Trigonal Cs3BiSbCl9 from first principles

Cs3BiSbCl9 was built from Cs3BiSbBr9 (P3m1; itself made from Cs3Sb2Br9 by substitution) by replacing Br by Cl.

VASP relaxed the cell in PBE, with PBE PAW potentials (Cl, Sb, Cs_sv, Bi_d), a 450 eV cutoff, Gaussian smearing of 0.02 eV. That geometry also served for the hybrid HSE06@PBE (GPAW). A copy was also relaxed with the machine-learned potential PET-OMat-S.

Computing times, on virtual CPUs of a shared server
Method | k-points | One run
PBE (VASP) | 4×4×3 | not given
r2SCAN (VASP) | 4×4×3 | not given
HSE06@PBE (GPAW) | 2×2×2 | 2.9 min on 4 CPUs
PET-OMat-S | n/a | under 1 s on 1 CPU
One run is the wall time to compute the 14-atom cell from scratch, at fixed geometry with those k-points, plus any analysis of its bands, orbitals and charges, which differs between methods.

Spin-orbit coupling is left out of the properties listed below, though the crystal holds Bi.

The crystal is trigonal, P3m1 (No. 156), with a = 7.850 Å, c = 9.573 Å. Its sites are Cl 3d (0.3218, 0.1609, 0.669), 3d (0.0269, 0.5134, 0.330), 3d (0.1653, 0.3306, 0.002); Sb 1b (1/3, 2/3, 0.185); Cs 1b (1/3, 2/3, 0.666), 1a (0, 0, 0.342), 1c (2/3, 1/3, 0.981); Bi 1a (0, 0, 0.821). Bi has 6 Cl at 2.63 to 2.84 Å; Sb has 6 Cl at 2.50 to 2.88 Å.

At 0 K, PET-OMat-S finds a vibration that is very soft or unstable.

Property | Method and value
Band gap (eV) | PBE gives 2.84, HSE06@PBE gives 3.57
Formation energy (eV/atom) | PBE gives −1.497, PET-OMat-S gives −1.647
Volume per atom (Å³) | PBE gives 36.49, PET-OMat-S gives 36.70
Harmonic-mean electron mass (m_e) | PBE gives 1.070
Harmonic-mean hole mass (m_e) | PBE gives 1.33

In PBE the gap is nearly direct; the valence edge is mainly Cl p; the conduction edge is mainly Bi p, Sb p and Cl p. Local-orbital PBEsol in the program SIESTA disagrees on the harmonic-mean electron mass, giving 0.524 m_e.